Relaxed structures: TaNb2CN2

In TaNb2CN2, every Nb atom was replaced by Ti, V or Mo. Each began in the structure of TaNb2CN2, and the atoms and the lattice relaxed within its symmetry.

TaNb2CN2 (Cm), relaxed in r2SCAN:
{"group": "Cm", "cell": {"a": 7.722, "b": 2.983, "c": 5.899, "beta": 103.03}, "sites": [["C", "2a", 0.1098, 0, 0.7786], ["N", "2a", 0.2787, 0.5, 0.4443], ["N", "2a", 0.445, 0, 0.1105], ["Nb", "2a", 0.0562, 0, 0.3888], ["Nb", "2a", 0.221, 0.5, 0.0544], ["Ta", "2a", 0.3893, 0, 0.7234]]}

TaNb2CN2 (Cm), relaxed in PBEsol:
{"group": "Cm", "cell": {"a": 7.678, "b": 2.963, "c": 5.863, "beta": 102.96}, "sites": [["C", "2a", 0.1101, 0, 0.7784], ["N", "2a", 0.2785, 0.5, 0.4443], ["N", "2a", 0.4449, 0, 0.1107], ["Nb", "2a", 0.0561, 0, 0.3883], ["Nb", "2a", 0.2213, 0.5, 0.055], ["Ta", "2a", 0.3891, 0, 0.7233]]}

TaNb2CN2 (Cm), relaxed in r2SCAN+SOC:
{"group": "Cm", "cell": {"a": 7.72, "b": 2.982, "c": 5.898, "beta": 103.03}, "sites": [["C", "2a", 0.1098, 0, 0.7786], ["N", "2a", 0.2787, 0.5, 0.4443], ["N", "2a", 0.445, 0, 0.1105], ["Nb", "2a", 0.0562, 0, 0.3888], ["Nb", "2a", 0.2211, 0.5, 0.0544], ["Ta", "2a", 0.3893, 0, 0.7234]]}

TaTi2CN2 (Cm), spin-polarized, relaxed in PBEsol:
{"group": "Cm", "cell": {"a": 7.5, "b": 2.937, "c": 5.734, "beta": 104.51}, "sites": [["C", "2a", 0.1087, 0, 0.7796], ["N", "2a", 0.2788, 0.5, 0.4389], ["N", "2a", 0.4463, 0, 0.1164], ["Ta", "2a", 0.3882, 0, 0.7254], ["Ti", "2a", 0.053, 0, 0.3812], ["Ti", "2a", 0.2251, 0.5, 0.0585]]}

TaV2CN2 (Cm), relaxed in PBEsol:
{"group": "Cm", "cell": {"a": 7.321, "b": 2.839, "c": 5.574, "beta": 103.19}, "sites": [["C", "2a", 0.1144, 0, 0.7867], ["N", "2a", 0.2732, 0.5, 0.4327], ["N", "2a", 0.4465, 0, 0.1184], ["Ta", "2a", 0.3885, 0, 0.7227], ["V", "2a", 0.0553, 0, 0.3774], ["V", "2a", 0.2222, 0.5, 0.0621]]}

TaMo2CN2 (Cm), relaxed in r2SCAN:
{"group": "Cm", "cell": {"a": 7.618, "b": 2.914, "c": 5.766, "beta": 102.47}, "sites": [["C", "2a", 0.1126, 0, 0.7803], ["Mo", "2a", 0.0564, 0, 0.3853], ["Mo", "2a", 0.2204, 0.5, 0.0566], ["N", "2a", 0.2786, 0.5, 0.4445], ["N", "2a", 0.4434, 0, 0.1101], ["Ta", "2a", 0.3885, 0, 0.7232]]}

TaMo2CN2 (Cm), relaxed in r2SCAN+SOC:
{"group": "Cm", "cell": {"a": 7.617, "b": 2.914, "c": 5.765, "beta": 102.46}, "sites": [["C", "2a", 0.1126, 0, 0.7803], ["Mo", "2a", 0.0565, 0, 0.3853], ["Mo", "2a", 0.2205, 0.5, 0.0565], ["N", "2a", 0.2785, 0.5, 0.4446], ["N", "2a", 0.4434, 0, 0.1101], ["Ta", "2a", 0.3885, 0, 0.7232]]}

TaV2CN2 (Cm), held on the lattice of TaNb2CN2, relaxed in r2SCAN:
{"group": "Cm", "cell": {"a": 7.722, "b": 2.983, "c": 5.899, "beta": 103.03}, "sites": [["C", "2a", 0.1131, 0, 0.7889], ["N", "2a", 0.2733, 0.5, 0.4357], ["N", "2a", 0.4509, 0, 0.1159], ["Ta", "2a", 0.3867, 0, 0.7259], ["V", "2a", 0.0571, 0, 0.373], ["V", "2a", 0.2189, 0.5, 0.0606]]}

TaV2CN2 (Cm), held on the lattice of TaNb2CN2, relaxed in PBEsol:
{"group": "Cm", "cell": {"a": 7.678, "b": 2.963, "c": 5.863, "beta": 102.97}, "sites": [["C", "2a", 0.1133, 0, 0.788], ["N", "2a", 0.2733, 0.5, 0.4349], ["N", "2a", 0.4495, 0, 0.1162], ["Ta", "2a", 0.3873, 0, 0.7249], ["V", "2a", 0.0564, 0, 0.3744], ["V", "2a", 0.2202, 0.5, 0.0616]]}
